Relaxed structures: Nb2CN

One point defect at a time was put into Nb2CN: N vacancy (site 2 of 2); B interstitial. The perfect cell has 48 atoms. Its lattice was held, and the atoms relaxed.

Nb2CN (P-3m1), relaxed in PBEsol (Quantum ESPRESSO):
{"group": "P-3m1", "cell": {"a": 3.019, "c": 16.252}, "sites": [["C", "1b", 0, 0, 0.5], ["C", "2c", 0, 0, 0.3319], ["N", "1a", 0, 0, 0], ["N", "2c", 0, 0, 0.1652], ["Nb", "2d", "1/3", "2/3", 0.0841], ["Nb", "2d", "1/3", "2/3", 0.417], ["Nb", "2d", "1/3", "2/3", 0.7466]]}

A neutral N vacancy (site 2 of 2) in Nb2CN (P-3m1), 48-atom cell, relaxed in PBEsol (Quantum ESPRESSO):
{"group": "P-3m1", "cell": {"a": 6.039, "c": 16.252}, "sites": [["C", "1b", 0, 0, 0.5], ["C", "2c", 0, 0, 0.3312], ["C", "3f", 0, 0.5, 0.5], ["C", "6i", 0.0003, 0.5002, 0.6687], ["N", "2c", 0, 0, 0.1613], ["N", "3e", 0, 0.5, 0], ["N", "6i", 0.0035, 0.5018, 0.8351], ["Nb", "2d", "1/3", "2/3", 0.2523], ["Nb", "2d", "1/3", "2/3", 0.5842], ["Nb", "2d", "1/3", "2/3", 0.9171], ["Nb", "6i", 0.1662, 0.3325, 0.7479], ["Nb", "6i", 0.1669, 0.3338, 0.4166], ["Nb", "6i", 0.1691, 0.3382, 0.0825]]}

A neutral B interstitial in Nb2CN (P-3m1), 48-atom cell, relaxed in PBEsol (Quantum ESPRESSO):
{"group": "P3m1", "cell": {"a": 6.039, "c": 16.252}, "sites": [["B", "1b", "1/3", "2/3", 0.6483], ["C", "1c", "2/3", "1/3", 0.3301], ["C", "1c", "2/3", "1/3", 0.4917], ["C", "1c", "2/3", "1/3", 0.6659], ["C", "3d", 0.1642, 0.3285, 0.4982], ["C", "3d", 0.1672, 0.3343, 0.3304], ["C", "3d", 0.1808, 0.3617, 0.6697], ["N", "1c", "2/3", "1/3", 0.0023], ["N", "1c", "2/3", "1/3", 0.1651], ["N", "1c", "2/3", "1/3", 0.8354], ["N", "3d", 0.1613, 0.3225, 0.8402], ["N", "3d", 0.1666, 0.3331, 0.1658], ["N", "3d", 0.1671, 0.3341, 0.0031], ["Nb", "1a", 0, 0, 0.2524], ["Nb", "1a", 0, 0, 0.5819], ["Nb", "1a", 0, 0, 0.9206], ["Nb", "1b", "1/3", "2/3", 0.0862], ["Nb", "1b", "1/3", "2/3", 0.4147], ["Nb", "1b", "1/3", "2/3", 0.7716], ["Nb", "3d", 0.3305, 0.1652, 0.4138], ["Nb", "3d", 0.3331, 0.1666, 0.0856], ["Nb", "3d", 0.3364, 0.1682, 0.7474], ["Nb", "3d", 0.5004, 0.0008, 0.2523], ["Nb", "3d", 0.5011, 0.0022, 0.92], ["Nb", "3d", 0.5073, 0.0147, 0.574]]}
